Relaxed structures: Li2MnO2F

Films of Li2MnO2F with (010) faces were cut to different thicknesses. Each has the bulk's composition, and bare surfaces. Indices refer to the conventional cell of the ordered crystal (Cc). The in-plane lattice was held at the bulk's, and all atoms relaxed.

Li2MnO2F (Cc), spin-polarized, relaxed in PBEsol (Quantum ESPRESSO):
{"group": "Cc", "cell": {"a": 5.061, "b": 8.743, "c": 5.053, "beta": 110.46}, "sites": [["F", "4a", 0.2475, 0.0915, 0.5283], ["Li", "4a", 0.0193, 0.413, 0.7325], ["Li", "4a", 0.4945, 0.2534, 0.7458], ["Mn", "4a", 0.4757, 0.4002, 0.249], ["O", "4a", 0.2318, 0.2402, 0.9914], ["O", "4a", 0.2802, 0.4338, 0.5025]]}

The (010) surface of Li2MnO2F (Cc), 4.4 Å film, spin-polarized, relaxed in PBEsol (Quantum ESPRESSO):
12
Lattice="5.0527 0.0009 0 -1.7697 4.7419 0 0 0 16.2091" pbc="T T F"
F 0.898 3.767 6.641
O -0.302 1.089 6.661
Li 3.25 2.132 6.759
Mn 1.105 0.111 6.888
Li 3.777 0.011 8.105
O 2.071 1.195 8.105
Li 0.366 2.381 8.104
O 3.712 3.567 8.104
Mn 2.747 2.482 9.321
O 1.339 3.46 9.548
Li -0.161 4.503 9.45
F 4.309 1.397 9.569

The (010) surface of Li2MnO2F (Cc), 8.7 Å film, spin-polarized, relaxed in PBEsol (Quantum ESPRESSO):
24
Lattice="5.0527 0.0009 0 -1.7697 4.7419 0 0 0 20.5797" pbc="T T F"
O -0.272 1.124 6.691
F 0.939 3.793 6.683
Li 3.26 2.163 6.781
Mn 1.124 0.12 6.933
Li 3.766 0.002 7.979
Li 0.445 2.45 7.976
O 3.668 3.56 8.039
O 2.119 1.28 8.129
Mn 2.839 2.454 9.439
F 4.434 1.146 9.583
Li -0.41 4.62 9.582
O 1.2 3.383 9.693
O 3.727 3.384 10.886
F 1.907 1.145 10.996
Li 2.116 4.621 10.998
Mn 0.313 2.454 11.141
O -0.408 1.28 12.451
O 1.141 3.559 12.54
Li 1.24 0.001 12.601
Li 2.971 2.45 12.604
Mn 3.65 0.121 13.646
Li 0.734 2.162 13.799
O 2.254 1.124 13.889
F 3.465 3.794 13.897

The (010) surface of Li2MnO2F (Cc), 13.1 Å film, spin-polarized, relaxed in PBEsol (Quantum ESPRESSO):
36
Lattice="5.0527 0.0009 0 -1.7697 4.7419 0 0 0 24.9503" pbc="T T F"
O -0.26 1.139 6.681
F 0.951 3.809 6.69
Li 3.27 2.177 6.779
Mn 1.134 0.136 6.93
Li 3.78 0.023 7.983
Li 0.45 2.458 7.985
O 3.679 3.576 8.032
O 2.123 1.294 8.134
Mn 2.849 2.476 9.433
F 4.428 1.159 9.554
Li -0.39 4.624 9.577
O 1.211 3.385 9.708
O 3.743 3.396 10.886
Li 2.118 4.635 11.045
F 1.928 1.163 11.058
Mn 0.32 2.45 11.159
O -0.447 1.244 12.401
Li 2.896 2.369 12.454
O 1.194 3.615 12.55
Li -0.515 4.74 12.497
Mn 3.731 0.08 13.792
Li 0.476 2.263 13.905
F 3.569 3.535 13.893
O 2.102 1.024 14.064
O 4.622 1.015 15.242
Li 3.021 2.253 15.373
F 1.016 3.529 15.396
Mn 1.208 0.104 15.518
O -1.288 3.664 16.816
O 2.038 1.205 16.919
Li 3.861 0.088 16.965
Li 0.368 2.394 16.968
Mn 2.776 2.507 18.021
Li -0.142 4.547 18.171
F 4.362 1.439 18.26
O 1.381 3.51 18.27
